Relaxed structures: CdSe

Films of CdSe with (10-10) faces were cut to different thicknesses. Each has the bulk's composition, and bare surfaces. The in-plane lattice was held at the bulk's, and all atoms relaxed.

The (10-10) surface of CdSe (P63mc), 3.7 Å film, relaxed in r2SCAN (VASP):
4
Lattice="4.3435 0 0 0 7.0839 0 0 0 14.2438" pbc="T T F"
Se 2.172 4.586 6.184
Cd 0 3.377 6.953
Cd 2.172 6.919 7.291
Se 0 1.044 8.059

The (10-10) surface of CdSe (P63mc), 7.5 Å film, relaxed in r2SCAN (VASP):
8
Lattice="4.3435 0 0 0 7.0839 0 0 0 17.9752" pbc="T T F"
Se 2.172 4.428 6.202
Cd 2.172 6.781 7.169
Cd 0 3.718 7.506
Se 0 0.999 7.86
Se 0 4.541 10.115
Cd 0 0.176 10.469
Cd 2.172 3.239 10.806
Se 2.172 0.886 11.773

The (10-10) surface of CdSe (P63mc), 11.2 Å film, relaxed in r2SCAN (VASP):
12
Lattice="4.3435 0 0 0 7.0839 0 0 0 21.7065" pbc="T T F"
Se 2.172 4.359 6.21
Cd 2.172 6.729 7.116
Cd 0 3.682 7.539
Se 0 0.959 7.787
Se 0 4.516 10.121
Cd 0 0.103 10.339
Cd 2.172 3.645 11.367
Se 2.172 0.974 11.586
Se 2.172 4.501 13.92
Cd 2.172 0.14 14.168
Cd 0 3.187 14.59
Se 0 0.817 15.497

The (10-10) surface of CdSe (P63mc), 14.9 Å film, relaxed in r2SCAN (VASP):
16
Lattice="4.3435 0 0 0 7.0839 0 0 0 25.4379" pbc="T T F"
Se 2.172 4.325 6.204
Cd 2.172 6.704 7.082
Cd 0 3.664 7.543
Se 0 0.936 7.747
Se 0 4.484 10.125
Cd 0 0.066 10.289
Cd 2.172 3.629 11.393
Se 2.172 0.96 11.522
Se 2.172 4.502 13.916
Cd 2.172 0.087 14.045
Cd 0 3.608 15.148
Se 0 0.942 15.313
Se 0 4.478 17.691
Cd 0 0.122 17.895
Cd 2.172 3.162 18.356
Se 2.172 0.783 19.234
